Computed properties of CdLa3O (Pm-3m)

This crystal was derived from MgLa3O (Pm-3m) by replacing Mg by Cd.

Our DFT code relaxed the cell in r2SCAN, with our DFT code's soft PAW datasets, plane waves to 500 eV, Gaussian smearing of 0.1 eV. That geometry also served for all-electron PBEsol+SOC (Elk). A copy was also relaxed with the hybrid HSE06 (our DFT code) and PBEsol (VASP).

Computing times, on virtual CPUs of a shared AMD EPYC server
Method | k-points | One run
r2SCAN (our DFT code) | 7×7×7 | 27 s on 1 CPU
r2SCAN (VASP) | 7×7×7 | not given
PBEsol (VASP) | 7×7×7 | not given
PBEsol+SOC (Elk) | 7×7×7 | not given
SCAN (VASP) | 7×7×7 | not given
HSE06 (our DFT code) | 6×6×6 | 42 s on 2 CPUs
HSE12s (our DFT code) | 6×6×6 | 37 s on 2 CPUs
One run is the wall time to compute the 5-atom cell from scratch, at fixed geometry with those k-points, plus any analysis of its bands, orbitals and charges, which differs between methods.

HSE06 tends to make a metal's bands too wide and its moments too large, so a GGA is often nearer to measurement. The density of states is a broadened average over interpolated bands, and can be 20% or more from the value at the Fermi level itself.

The crystal is cubic (Pm-3m). Its primitive cell in POSCAR format:
CdLa3O
1.0
5.0837 0 0
0 5.0837 0
0 0 5.0837
O Cd La
1 1 3
Direct
0.5 0.5 0.5
0 0 0
0 0.5 0.5
0.5 0 0.5
0.5 0.5 0

Formation energy (eV/atom): r2SCAN gives −1.423, HSE06 gives −1.356, PBEsol gives −1.357
Volume per atom (Å³): r2SCAN gives 26.28, HSE06 gives 26.38, PBEsol gives 25.10
Bulk modulus (GPa): HSE06 gives 63
Density of states at E_F (states/eV per atom): r2SCAN gives 0.62, HSE06 gives 0.54, PBEsol gives 0.65, PBEsol+SOC gives 0.70
Shear modulus (GPa): HSE06 gives 36
Debye temperature from elasticity (K): HSE06 gives 255

It has no band gap in r2SCAN, and the states at the Fermi level are mainly La d. It has none in HSE06 or HSE12s either. With 10×10×10 k-points in place of 7×7×7, r2SCAN gives a density of states at E_F of 0.68 states/eV per atom. The machine-learned potential SevenNet-l3i5 disagrees on the shear modulus, giving 18 GPa. Local-orbital vdW-DF2 in the program SIESTA disagrees on the volume per atom, giving 28.39 Å³.

At 0 K, r2SCAN finds no imaginary vibration at the zone centre.